Computed properties of BaY2S3 (P-3m1)

BaY2S3 was built from MgY2S3 (P-3m1) by replacing Mg by Ba.

Our DFT code relaxed the cell in r2SCAN, with our DFT code's soft PAW datasets, plane waves to 500 eV, Gaussian smearing of 0.1 eV. A copy was also relaxed with PBEsol (our DFT code).

Computing times, on virtual CPUs of a shared AMD EPYC server
Method | k-points | One run
r2SCAN (our DFT code) | 11×11×4 | 38 s on 1 CPU
PBEsol (our DFT code) | 11×11×4 | 20 s on 1 CPU
SCAN (GPAW) | 11×11×4 | not given
TM (VASP) | 11×11×4 | not given
HSE06 (our DFT code) | 9×9×3 | 36 s on 4 CPUs
One run is the wall time to compute the 6-atom cell from scratch, at fixed geometry with those k-points, plus any analysis of its bands, orbitals and charges, which differs between methods.

The formation energy's elemental references include the S8 molecule. The plasma energy is the unscreened one, from the bands' slopes on the Fermi surface, which was sampled on a fine grid of its own, and not on the k-mesh. It is not the plasmon's energy, which is shifted by transitions between bands. Among metals that have been measured, Drude fits to optical data mostly come within 10% of such values for simple and noble metals. They are up to about 40% lower for transition metals and their compounds, and lower still for strongly correlated ones. The mean over directions is a root mean square. The resistivity is only the part that phonons cause in a perfect, ordered crystal, by the Boltzmann equation with harmonic phonons and no thermal expansion. In tests, half of 74 compounds measured 1.1 to 2 times r2SCAN's value, or 1.2 to 2.1 times PBEsol's, in part from their defects. A quarter measured more, carbides often several times as much, and a few about a third less than was computed. The mean over directions is the inverse of the mean conductivity, and is near a polycrystal's value.

Property | r2SCAN | PBEsol
Formation energy (eV/atom) | −2.334 | −2.150
Volume per atom (Å³) | 24.19 | 23.23
Resistivity from phonons at 300 K (mean over directions), in μΩ cm | 28.0 | 24.1
Drude plasma energy (mean over directions), in eV | 4.44 | 4.56

It has no band gap in r2SCAN, and the states at the Fermi level are mainly Y d. It has none in HSE06 either.

At 0 K, r2SCAN finds no imaginary vibration in a supercell of 192 atoms.

The crystal is trigonal, P-3m1 (No. 164), with a = 4.029 Å, c = 10.324 Å. Its sites are Ba 1a (0, 0, 0); S 1b (0, 0, 1/2), 2d (2/3, 1/3, 0.2022); Y 2d (1/3, 2/3, 0.3495).